Relaxed structures: Nb2W2SSe7

In Nb2W2SSe7, every Nb atom was replaced by V or Ta. Each began in the structure of Nb2W2SSe7, and the atoms and the lattice relaxed within its symmetry.

V2W2SSe7 (P3m1), held on the lattice of Nb2W2SSe7, spin-polarized, relaxed in PBE+D3(BJ):
{"group": "P3m1", "cell": {"a": 3.329, "c": 25.225}, "sites": [["S", "1a", 0, 0, 0.4371], ["Se", "1a", 0, 0, 0.3109], ["Se", "1a", 0, 0, 0.8134], ["Se", "1a", 0, 0, 0.9392], ["Se", "1c", "2/3", "1/3", 0.0614], ["Se", "1c", "2/3", "1/3", 0.1872], ["Se", "1c", "2/3", "1/3", 0.5582], ["Se", "1c", "2/3", "1/3", 0.6904], ["V", "1a", 0, 0, 0.1241], ["V", "1c", "2/3", "1/3", 0.8763], ["W", "1a", 0, 0, 0.6243], ["W", "1c", "2/3", "1/3", 0.3777]]}
